Relaxed structures: InGaN2

In InGaN2, one N atom in 18 (site 3 of 6) was replaced by C, Si or P. All runs used one cell of 36 atoms, in which the atoms and the lattice relaxed.

C substituting for N (site 3 of 6) in InGaN2 (P3m1), 1 in 18, relaxed in PBEsol (Quantum ESPRESSO):
{"group": "P31m", "cell": {"a": 5.81, "c": 16.521}, "sites": [["C", "1a", 0, 0, 0.3668], ["Ga", "1a", 0, 0, 0.1805], ["Ga", "1a", 0, 0, 0.4857], ["Ga", "2b", "1/3", "2/3", 0.1787], ["Ga", "2b", "1/3", "2/3", 0.4858], ["Ga", "3c", 0, 0.3321, 0.3325], ["In", "1a", 0, 0, 0.8326], ["In", "2b", "1/3", "2/3", 0.8335], ["In", "3c", 0, 0.3324, 0.0129], ["In", "3c", 0, 0.3343, 0.6536], ["N", "1a", 0, 0, 0.0624], ["N", "1a", 0, 0, 0.7037], ["N", "2b", "1/3", "2/3", 0.0611], ["N", "2b", "1/3", "2/3", 0.3675], ["N", "2b", "1/3", "2/3", 0.7047], ["N", "3c", 0, 0.3327, 0.8835], ["N", "3c", 0, 0.3361, 0.5235], ["N", "3c", 0, 0.3363, 0.2126]]}

Si substituting for N (site 3 of 6) in InGaN2 (P3m1), 1 in 18, spin-polarized, relaxed in PBEsol (Quantum ESPRESSO):
{"group": "P31m", "cell": {"a": 5.883, "c": 16.694}, "sites": [["Ga", "1a", 0, 0, 0.1792], ["Ga", "1a", 0, 0, 0.5031], ["Ga", "2b", "1/3", "2/3", 0.17], ["Ga", "2b", "1/3", "2/3", 0.49], ["Ga", "3c", 0, 0.3799, 0.3251], ["In", "1a", 0, 0, 0.832], ["In", "2b", "1/3", "2/3", 0.8367], ["In", "3c", 0, 0.3287, 0.0108], ["In", "3c", 0, 0.3392, 0.6592], ["N", "1a", 0, 0, 0.0627], ["N", "1a", 0, 0, 0.7031], ["N", "2b", "1/3", "2/3", 0.0551], ["N", "2b", "1/3", "2/3", 0.3692], ["N", "2b", "1/3", "2/3", 0.7087], ["N", "3c", 0, 0.3298, 0.8826], ["N", "3c", 0, 0.3432, 0.5293], ["N", "3c", 0, 0.3475, 0.2076], ["Si", "1a", 0, 0, 0.3662]]}

P substituting for N (site 3 of 6) in InGaN2 (P3m1), 1 in 18, relaxed in PBEsol (Quantum ESPRESSO):
{"group": "P31m", "cell": {"a": 5.87, "c": 16.635}, "sites": [["Ga", "1a", 0, 0, 0.1792], ["Ga", "1a", 0, 0, 0.5013], ["Ga", "2b", "1/3", "2/3", 0.1717], ["Ga", "2b", "1/3", "2/3", 0.4887], ["Ga", "3c", 0, 0.3743, 0.3268], ["In", "1a", 0, 0, 0.8322], ["In", "2b", "1/3", "2/3", 0.8362], ["In", "3c", 0, 0.3296, 0.0114], ["In", "3c", 0, 0.3383, 0.6582], ["N", "1a", 0, 0, 0.0625], ["N", "1a", 0, 0, 0.7029], ["N", "2b", "1/3", "2/3", 0.0562], ["N", "2b", "1/3", "2/3", 0.3689], ["N", "2b", "1/3", "2/3", 0.7076], ["N", "3c", 0, 0.3303, 0.8826], ["N", "3c", 0, 0.34, 0.5277], ["N", "3c", 0, 0.3443, 0.2091], ["P", "1a", 0, 0, 0.366]]}
